Relaxed structures: MgYScHfO6

Biaxial strain was applied to MgYScHfO6 in the (0001) plane. Positive strain is tensile. Indices refer to the conventional cell of the ordered crystal (R3). The atoms and the rest of the lattice relaxed, so that the only stress is the imposed one.

MgYScHfO6 (R3), relaxed in r2SCAN (our DFT code):
{"group": "R3", "cell": {"a": 5.439, "c": 14.221}, "sites": [["Hf", "3a", 0, 0, 0.7795], ["Mg", "3a", 0, 0, 0.2821], ["O", "9b", 0.0149, 0.3156, 0.3825], ["O", "9b", 0.0316, 0.7313, 0.8842], ["Sc", "3a", 0, 0, 0.9901], ["Y", "3a", 0, 0, 0.5025]]}

MgYScHfO6 (R3), relaxed in LDA (SIESTA):
{"group": "R3", "cell": {"a": 5.39, "c": 13.939}, "sites": [["Hf", "3a", 0, 0, 0.7787], ["Mg", "3a", 0, 0, 0.2819], ["O", "9b", 0.0145, 0.3137, 0.3822], ["O", "9b", 0.0315, 0.7331, 0.8838], ["Sc", "3a", 0, 0, 0.9916], ["Y", "3a", 0, 0, 0.504]]}

MgYScHfO6 (R3), -1.2% biaxial strain in the (0001) plane, relaxed in r2SCAN (our DFT code):
{"group": "R3", "cell": {"a": 5.373, "c": 14.358}, "sites": [["Hf", "3a", 0, 0, 0.7797], ["Mg", "3a", 0, 0, 0.2834], ["O", "9b", 0.014, 0.3147, 0.3825], ["O", "9b", 0.0307, 0.6323, 0.5507], ["Sc", "3a", 0, 0, 0.9891], ["Y", "3a", 0, 0, 0.5025]]}

MgYScHfO6 (R3), -1.2% biaxial strain in the (0001) plane, relaxed in PBEsol (our DFT code):
{"group": "R3", "cell": {"a": 5.361, "c": 14.296}, "sites": [["Hf", "3a", 0, 0, 0.2205], ["Mg", "3a", 0, 0, 0.7169], ["O", "9b", 0.0324, 0.3532, 0.284], ["O", "9b", 0.0644, 0.6991, 0.7826], ["Sc", "3a", 0, 0, 0.0108], ["Y", "3a", 0, 0, 0.4979]]}

MgYScHfO6 (R3), -1.2% biaxial strain in the (0001) plane, relaxed in LDA (SIESTA):
{"group": "R3", "cell": {"a": 5.326, "c": 14.092}, "sites": [["Hf", "3a", 0, 0, 0.779], ["Mg", "3a", 0, 0, 0.2832], ["O", "9b", 0.0135, 0.3127, 0.3822], ["O", "9b", 0.0325, 0.6322, 0.5504], ["Sc", "3a", 0, 0, 0.9904], ["Y", "3a", 0, 0, 0.5039]]}

MgYScHfO6 (R3), -2.4% biaxial strain in the (0001) plane, relaxed in r2SCAN (our DFT code):
{"group": "R3", "cell": {"a": 5.308, "c": 14.502}, "sites": [["Hf", "3a", 0, 0, 0.7798], ["Mg", "3a", 0, 0, 0.2847], ["O", "9b", 0.0131, 0.3139, 0.3825], ["O", "9b", 0.0282, 0.6294, 0.5507], ["Sc", "3a", 0, 0, 0.9879], ["Y", "3a", 0, 0, 0.5025]]}

MgYScHfO6 (R3), -2.4% biaxial strain in the (0001) plane, relaxed in PBEsol (our DFT code):
{"group": "R3", "cell": {"a": 5.295, "c": 14.447}, "sites": [["Hf", "3a", 0, 0, 0.7797], ["Mg", "3a", 0, 0, 0.2845], ["O", "9b", 0.0115, 0.3127, 0.3827], ["O", "9b", 0.0295, 0.6312, 0.5506], ["Sc", "3a", 0, 0, 0.988], ["Y", "3a", 0, 0, 0.5022]]}

MgYScHfO6 (R3), -2.4% biaxial strain in the (0001) plane, relaxed in LDA (SIESTA):
{"group": "R3", "cell": {"a": 5.261, "c": 14.248}, "sites": [["Hf", "3a", 0, 0, 0.7792], ["Mg", "3a", 0, 0, 0.2846], ["O", "9b", 0.0124, 0.3117, 0.3823], ["O", "9b", 0.0299, 0.6288, 0.5502], ["Sc", "3a", 0, 0, 0.9891], ["Y", "3a", 0, 0, 0.5039]]}

MgYScHfO6 (R3), -3.6% biaxial strain in the (0001) plane, relaxed in r2SCAN (our DFT code):
{"group": "R3", "cell": {"a": 5.243, "c": 14.654}, "sites": [["Hf", "3a", 0, 0, 0.22], ["Mg", "3a", 0, 0, 0.714], ["O", "9b", 0.0322, 0.3536, 0.2842], ["O", "9b", 0.0661, 0.7071, 0.7828], ["Sc", "3a", 0, 0, 0.0133], ["Y", "3a", 0, 0, 0.4975]]}

MgYScHfO6 (R3), -3.6% biaxial strain in the (0001) plane, relaxed in PBEsol (our DFT code):
{"group": "R3", "cell": {"a": 5.23, "c": 14.603}, "sites": [["Hf", "3a", 0, 0, 0.2201], ["Mg", "3a", 0, 0, 0.7141], ["O", "9b", 0.0319, 0.3548, 0.284], ["O", "9b", 0.0656, 0.7054, 0.7828], ["Sc", "3a", 0, 0, 0.0132], ["Y", "3a", 0, 0, 0.4978]]}

MgYScHfO6 (R3), -3.6% biaxial strain in the (0001) plane, relaxed in LDA (SIESTA):
{"group": "R3", "cell": {"a": 5.196, "c": 14.414}, "sites": [["Hf", "3a", 0, 0, 0.2205], ["Mg", "3a", 0, 0, 0.714], ["O", "9b", 0.0335, 0.3558, 0.2843], ["O", "9b", 0.0686, 0.7081, 0.7833], ["Sc", "3a", 0, 0, 0.0123], ["Y", "3a", 0, 0, 0.4962]]}

MgYScHfO6 (R3), -3.6% biaxial strain in the (0001) plane, other dimensions held, relaxed in r2SCAN (our DFT code):
{"group": "R3", "cell": {"a": 5.243, "c": 14.223}, "sites": [["Hf", "3a", 0, 0, 0.2208], ["Mg", "3a", 0, 0, 0.7144], ["O", "9b", 0.0351, 0.3559, 0.285], ["O", "9b", 0.0679, 0.7097, 0.7831], ["Sc", "3a", 0, 0, 0.011], ["Y", "3a", 0, 0, 0.4949]]}

MgYScHfO6 (R3), -3.6% biaxial strain in the (0001) plane, other dimensions held, relaxed in PBEsol (our DFT code):
{"group": "R3", "cell": {"a": 5.23, "c": 14.155}, "sites": [["Hf", "3a", 0, 0, 0.2212], ["Mg", "3a", 0, 0, 0.7147], ["O", "9b", 0.0349, 0.3573, 0.2848], ["O", "9b", 0.0675, 0.7081, 0.7832], ["Sc", "3a", 0, 0, 0.0109], ["Y", "3a", 0, 0, 0.4951]]}

MgYScHfO6 (R3), -3.6% biaxial strain in the (0001) plane, other dimensions held, relaxed in LDA (SIESTA):
{"group": "R3", "cell": {"a": 5.196, "c": 13.941}, "sites": [["Hf", "3a", 0, 0, 0.2216], ["Mg", "3a", 0, 0, 0.7148], ["O", "9b", 0.0366, 0.3583, 0.2851], ["O", "9b", 0.0703, 0.7107, 0.7837], ["Sc", "3a", 0, 0, 0.0098], ["Y", "3a", 0, 0, 0.4932]]}
